Relaxed structures: Zn3SeTe2

In Zn3SeTe2, every Zn atom was replaced by Cd or Hg. Each began in the structure of Zn3SeTe2, and the atoms and the lattice relaxed within its symmetry.

Zn3SeTe2 (P63mc), relaxed in r2SCAN (our DFT code):
{"group": "P6_3mc", "cell": {"a": 4.214, "c": 20.774}, "sites": [["Se", "2b", "1/3", "2/3", 0.4586], ["Te", "2b", "1/3", "2/3", 0.1213], ["Te", "2b", "1/3", "2/3", 0.7941], ["Zn", "2b", "1/3", "2/3", 0.3402], ["Zn", "2b", "1/3", "2/3", 0.6671], ["Zn", "2b", "1/3", "2/3", 0.9936]]}

Zn3SeTe2 (P63mc), relaxed in PBEsol (our DFT code):
{"group": "P6_3mc", "cell": {"a": 4.183, "c": 20.623}, "sites": [["Se", "2b", "1/3", "2/3", 0.4588], ["Te", "2b", "1/3", "2/3", 0.1213], ["Te", "2b", "1/3", "2/3", 0.7941], ["Zn", "2b", "1/3", "2/3", 0.3402], ["Zn", "2b", "1/3", "2/3", 0.6671], ["Zn", "2b", "1/3", "2/3", 0.9935]]}

Zn3SeTe2 (P63mc), relaxed in SOGGA (VASP):
{"group": "P6_3mc", "cell": {"a": 4.169, "c": 20.551}, "sites": [["Se", "2b", "1/3", "2/3", 0.4589], ["Te", "2b", "1/3", "2/3", 0.1212], ["Te", "2b", "1/3", "2/3", 0.794], ["Zn", "2b", "1/3", "2/3", 0.3403], ["Zn", "2b", "1/3", "2/3", 0.6671], ["Zn", "2b", "1/3", "2/3", 0.9934]]}

Zn3SeTe2 (P63mc), relaxed in WC (Quantum ESPRESSO):
{"group": "P6_3mc", "cell": {"a": 4.181, "c": 20.621}, "sites": [["Se", "2b", "1/3", "2/3", 0.4587], ["Te", "2b", "1/3", "2/3", 0.1212], ["Te", "2b", "1/3", "2/3", 0.7941], ["Zn", "2b", "1/3", "2/3", 0.3403], ["Zn", "2b", "1/3", "2/3", 0.6672], ["Zn", "2b", "1/3", "2/3", 0.9936]]}

Zn3SeTe2 (P63mc), relaxed in r2SCAN+D4 (VASP):
{"group": "P6_3mc", "cell": {"a": 4.199, "c": 20.701}, "sites": [["Se", "2b", "1/3", "2/3", 0.4587], ["Te", "2b", "1/3", "2/3", 0.1213], ["Te", "2b", "1/3", "2/3", 0.7941], ["Zn", "2b", "1/3", "2/3", 0.3402], ["Zn", "2b", "1/3", "2/3", 0.6671], ["Zn", "2b", "1/3", "2/3", 0.9937]]}

Cd3SeTe2 (P63mc), relaxed in r2SCAN (our DFT code):
{"group": "P6_3mc", "cell": {"a": 4.537, "c": 22.264}, "sites": [["Cd", "2b", "1/3", "2/3", 0.3401], ["Cd", "2b", "1/3", "2/3", 0.6669], ["Cd", "2b", "1/3", "2/3", 0.9932], ["Se", "2b", "1/3", "2/3", 0.4596], ["Te", "2b", "1/3", "2/3", 0.121], ["Te", "2b", "1/3", "2/3", 0.7942]]}

Cd3SeTe2 (P63mc), relaxed in SOGGA (VASP):
{"group": "P6_3mc", "cell": {"a": 4.479, "c": 21.969}, "sites": [["Cd", "2b", "1/3", "2/3", 0.34], ["Cd", "2b", "1/3", "2/3", 0.6669], ["Cd", "2b", "1/3", "2/3", 0.9932], ["Se", "2b", "1/3", "2/3", 0.4597], ["Te", "2b", "1/3", "2/3", 0.121], ["Te", "2b", "1/3", "2/3", 0.7941]]}

Cd3SeTe2 (P63mc), relaxed in WC (Quantum ESPRESSO):
{"group": "P6_3mc", "cell": {"a": 4.489, "c": 22.028}, "sites": [["Cd", "2b", "1/3", "2/3", 0.3401], ["Cd", "2b", "1/3", "2/3", 0.6669], ["Cd", "2b", "1/3", "2/3", 0.9932], ["Se", "2b", "1/3", "2/3", 0.4597], ["Te", "2b", "1/3", "2/3", 0.121], ["Te", "2b", "1/3", "2/3", 0.7941]]}

Cd3SeTe2 (P63mc), relaxed in r2SCAN+D4 (VASP):
{"group": "P6_3mc", "cell": {"a": 4.522, "c": 22.202}, "sites": [["Cd", "2b", "1/3", "2/3", 0.3401], ["Cd", "2b", "1/3", "2/3", 0.6669], ["Cd", "2b", "1/3", "2/3", 0.9932], ["Se", "2b", "1/3", "2/3", 0.4596], ["Te", "2b", "1/3", "2/3", 0.121], ["Te", "2b", "1/3", "2/3", 0.7941]]}

Hg3SeTe2 (P63mc), relaxed in r2SCAN (our DFT code):
{"group": "P6_3mc", "cell": {"a": 4.555, "c": 22.403}, "sites": [["Hg", "2b", "1/3", "2/3", 0.3394], ["Hg", "2b", "1/3", "2/3", 0.6673], ["Hg", "2b", "1/3", "2/3", 0.9939], ["Se", "2b", "1/3", "2/3", 0.4591], ["Te", "2b", "1/3", "2/3", 0.1214], ["Te", "2b", "1/3", "2/3", 0.7939]]}

Hg3SeTe2 (P63mc), relaxed in PBEsol (our DFT code):
{"group": "P6_3mc", "cell": {"a": 4.514, "c": 22.185}, "sites": [["Hg", "2b", "1/3", "2/3", 0.3393], ["Hg", "2b", "1/3", "2/3", 0.6673], ["Hg", "2b", "1/3", "2/3", 0.9939], ["Se", "2b", "1/3", "2/3", 0.4592], ["Te", "2b", "1/3", "2/3", 0.1215], ["Te", "2b", "1/3", "2/3", 0.7939]]}

Hg3SeTe2 (P63mc), relaxed in SOGGA (VASP):
{"group": "P6_3mc", "cell": {"a": 4.499, "c": 22.099}, "sites": [["Hg", "2b", "1/3", "2/3", 0.3393], ["Hg", "2b", "1/3", "2/3", 0.6672], ["Hg", "2b", "1/3", "2/3", 0.9938], ["Se", "2b", "1/3", "2/3", 0.4593], ["Te", "2b", "1/3", "2/3", 0.1215], ["Te", "2b", "1/3", "2/3", 0.7939]]}

Hg3SeTe2 (P63mc), relaxed in WC (Quantum ESPRESSO):
{"group": "P6_3mc", "cell": {"a": 4.513, "c": 22.176}, "sites": [["Hg", "2b", "1/3", "2/3", 0.3395], ["Hg", "2b", "1/3", "2/3", 0.6673], ["Hg", "2b", "1/3", "2/3", 0.9937], ["Se", "2b", "1/3", "2/3", 0.4593], ["Te", "2b", "1/3", "2/3", 0.1214], ["Te", "2b", "1/3", "2/3", 0.7939]]}

Hg3SeTe2 (P63mc), relaxed in r2SCAN+D4 (VASP):
{"group": "P6_3mc", "cell": {"a": 4.538, "c": 22.332}, "sites": [["Hg", "2b", "1/3", "2/3", 0.3394], ["Hg", "2b", "1/3", "2/3", 0.6673], ["Hg", "2b", "1/3", "2/3", 0.994], ["Se", "2b", "1/3", "2/3", 0.4591], ["Te", "2b", "1/3", "2/3", 0.1214], ["Te", "2b", "1/3", "2/3", 0.7938]]}
